Relaxed structures: NbW2Se6

In NbW2Se6, every Se atom was replaced by S or Te. Each began in the structure of NbW2Se6, and the atoms and the lattice relaxed within its symmetry.

NbW2Se6 (Cm), relaxed in r2SCAN+rVV10:
{"group": "Cm", "cell": {"a": 13.007, "b": 3.361, "c": 10.104, "beta": 121.09}, "sites": [["Nb", "2a", 0.4421, 0, 0.8853], ["Se", "2a", 0.0023, 0, 0.7444], ["Se", "2a", 0.1088, 0, 0.4735], ["Se", "2a", 0.1711, 0.5, 0.0873], ["Se", "2a", 0.2698, 0.5, 0.8011], ["Se", "2a", 0.3367, 0, 0.4178], ["Se", "2a", 0.4443, 0, 0.1435], ["W", "2a", 0.1133, 0, 0.2266], ["W", "2a", 0.2769, 0.5, 0.5542]]}

NbW2S6 (Cm), relaxed in r2SCAN+rVV10:
{"group": "Cm", "cell": {"a": 12.324, "b": 3.235, "c": 9.641, "beta": 120.34}, "sites": [["Nb", "2a", 0.4424, 0, 0.8856], ["S", "2a", 0.1104, 0, 0.4737], ["S", "2a", 0.1701, 0.5, 0.0879], ["S", "2a", 0.2717, 0.5, 0.8007], ["S", "2a", 0.3348, 0, 0.4173], ["S", "2a", 0.4463, 0, 0.1448], ["S", "2a", 0.4997, 0.5, 0.743], ["W", "2a", 0.1132, 0, 0.2265], ["W", "2a", 0.2768, 0.5, 0.5541]]}

NbW2S6 (Cm), relaxed in rVV10:
{"group": "Cm", "cell": {"a": 12.339, "b": 3.276, "c": 9.726, "beta": 119.97}, "sites": [["Nb", "2a", 0.4424, 0, 0.8857], ["S", "2a", 0.0014, 0, 0.7434], ["S", "2a", 0.1088, 0, 0.4737], ["S", "2a", 0.1715, 0.5, 0.0874], ["S", "2a", 0.2704, 0.5, 0.8012], ["S", "2a", 0.3364, 0, 0.4172], ["S", "2a", 0.4445, 0, 0.1446], ["W", "2a", 0.113, 0, 0.2261], ["W", "2a", 0.2769, 0.5, 0.5544]]}

NbW2Te6 (Cm), relaxed in rVV10:
{"group": "Cm", "cell": {"a": 14.053, "b": 3.663, "c": 10.967, "beta": 120.82}, "sites": [["Nb", "2a", 0.4419, 0, 0.8851], ["Te", "2a", 0.0055, 0, 0.7451], ["Te", "2a", 0.1075, 0, 0.4736], ["Te", "2a", 0.1725, 0.5, 0.0853], ["Te", "2a", 0.2678, 0.5, 0.8031], ["Te", "2a", 0.3382, 0, 0.4176], ["Te", "2a", 0.4416, 0, 0.1426], ["W", "2a", 0.1126, 0, 0.225], ["W", "2a", 0.2777, 0.5, 0.5562]]}

NbW2S6 (Cm), held on the lattice of NbW2Se6, relaxed in r2SCAN+rVV10:
{"group": "Cm", "cell": {"a": 13.007, "b": 3.361, "c": 10.104, "beta": 121.09}, "sites": [["Nb", "2a", 0.4424, 0, 0.8852], ["S", "2a", 0.1186, 0, 0.471], ["S", "2a", 0.1625, 0.5, 0.0921], ["S", "2a", 0.2794, 0.5, 0.7965], ["S", "2a", 0.3266, 0, 0.4201], ["S", "2a", 0.4549, 0, 0.1432], ["S", "2a", 0.4907, 0.5, 0.7444], ["W", "2a", 0.1135, 0, 0.2272], ["W", "2a", 0.2768, 0.5, 0.554]]}

NbW2S6 (Cm), held on the lattice of NbW2Se6, relaxed in rVV10:
{"group": "Cm", "cell": {"a": 13.07, "b": 3.411, "c": 10.211, "beta": 120.75}, "sites": [["Nb", "2a", 0.4424, 0, 0.8852], ["S", "2a", 0.1176, 0, 0.4712], ["S", "2a", 0.1633, 0.5, 0.0915], ["S", "2a", 0.2787, 0.5, 0.7971], ["S", "2a", 0.3275, 0, 0.4199], ["S", "2a", 0.4538, 0, 0.143], ["S", "2a", 0.4918, 0.5, 0.7446], ["W", "2a", 0.1133, 0, 0.2269], ["W", "2a", 0.2769, 0.5, 0.5543]]}
